Tetragonal IrNi5Cu4 from first principles

This crystal was derived from CoNi5Cu4 (P4/mmm) by replacing Co by Ir.

Structure relaxed by PBEsol in the program VASP. Also run on that structure: r2SCAN (Quantum ESPRESSO). Relaxed separately: the machine-learned potential PET-OMat-S.

Computing times, on virtual CPUs of a shared Intel Xeon server
Method | k-points | One run
PBEsol (VASP) | 13×13×2 | not given
r2SCAN (Quantum ESPRESSO) | 13×13×2 | 30 min on 16 CPUs
PET-OMat-S | n/a | under 1 s on 1 CPU
PBEsol+DMFT (w2dynamics) | 16×16×2 | not given
One run is the wall time to compute the 10-atom cell from scratch, at fixed geometry with those k-points, plus any analysis of its bands, orbitals and charges, which differs between methods. DMFT's k-points and times are for primitive cells, which can have fewer atoms, and one run covers its bands and all the iterations of its loop.

The properties listed below are for a state with no moment on Ni. The density of states is a broadened average over interpolated bands, and can be 20% or more from the value at the Fermi level itself.

The crystal is tetragonal (P4/mmm). Its primitive cell in POSCAR format:
IrNi5Cu4
1.0
2.5557 0 0
0 2.5557 0
0 0 17.1141
Ir Ni Cu
1 5 4
Direct
0 0 0
0.5 0.5 0.5
0.5 0.5 0.1051
0.5 0.5 0.8949
0.5 0.5 0.3035
0.5 0.5 0.6965
0 0 0.2059
0 0 0.7941
0 0 0.4018
0 0 0.5982

Property | PBEsol | PET-OMat-S | r2SCAN
Formation energy (eV/atom) | 0.047 | 0.043 | n/a
Volume per atom (Å³) | 11.18 | 11.58 | n/a
Bulk modulus (GPa) | n/a | 189 | n/a
Density of states at E_F (states/eV per atom) | 1.39 | n/a | 1.18

It has no band gap in PBEsol, and the states at the Fermi level are mainly Ni d. Dynamical mean-field theory (PBEsol+DMFT in w2dynamics; U = 8.5 eV and J = 0.93 eV on Ni d) describes the paramagnet at 600 K. Such results depend on U and J. The paramagnet is a Fermi liquid. It has a mass enhancement of 1.8 and no large unscreened d moment.

At 0 K, PET-OMat-S finds no imaginary vibration at the zone centre. In PBEsol it is unstable against its elements.